Computed properties of CuC4P3 (Ima2)

CuC4P3 was built from AgC4N3 (Ima2) by replacing N by P, then replacing Ag by Cu.

How was it computed?
Structure relaxed by r2SCAN+D3(BJ) in the program VASP.

Computing times, on virtual CPUs of a shared Intel Xeon server
Method | k-points | One run
r2SCAN+D3(BJ) (VASP) | 6×6×6 | not given
r2SCAN+D3(BJ) (GPAW) | 6×6×6 | 6.1 min on 8 CPUs
LMBJ (VASP) | 6×6×6 | not given
HSE06+D3(BJ) (VASP) | 6×6×6 | not given
One run is the wall time to compute the 16-atom cell from scratch, at fixed geometry with those k-points, plus any analysis of its bands, orbitals and charges, which differs between methods. HSE06+D3(BJ) (VASP) takes its exact exchange from every second k-point along each axis.

The formation energy's elemental references include diamond-cubic C and orthorhombic P.

Where are the atoms?
The crystal is orthorhombic (Ima2). Its primitive cell in fractional coordinates:
a, b, c = 7.497, 7.497, 7.497 Å; α, β, γ = 115.04°, 86.96°, 129.03°
C 0.4823 0.6859 0.2964
C 0.3896 0.186 0.7036
C 0.7343 0.8773 0.357
C 0.5203 0.3773 0.643
C 0.8591 0.1134 0.5442
C 0.5692 0.3149 0.4558
C 0.8591 0.8149 0.2457
C 0.5692 0.6134 0.7543
P 0.1767 0.9468 0.7299
P 0.2169 0.4468 0.2701
P 0.9981 0.7271 0.1421
P 0.5849 0.856 0.8579
P 0.9981 0.356 0.7711
P 0.5849 0.2271 0.2289
Cu 0.2464 0.8221 0.9242
Cu 0.8979 0.3221 0.0758

Cu has 5 P at 2.26 to 2.43 Å.

What does the calculation predict?
Property | r2SCAN+D3(BJ)
Formation energy (eV/atom) | 0.882
Volume per atom (Å³) | 17.66

It has no band gap in r2SCAN+D3(BJ). It has none in HSE06+D3(BJ) either.

What is known of its stability?
In r2SCAN+D3(BJ) it is unstable against its elements.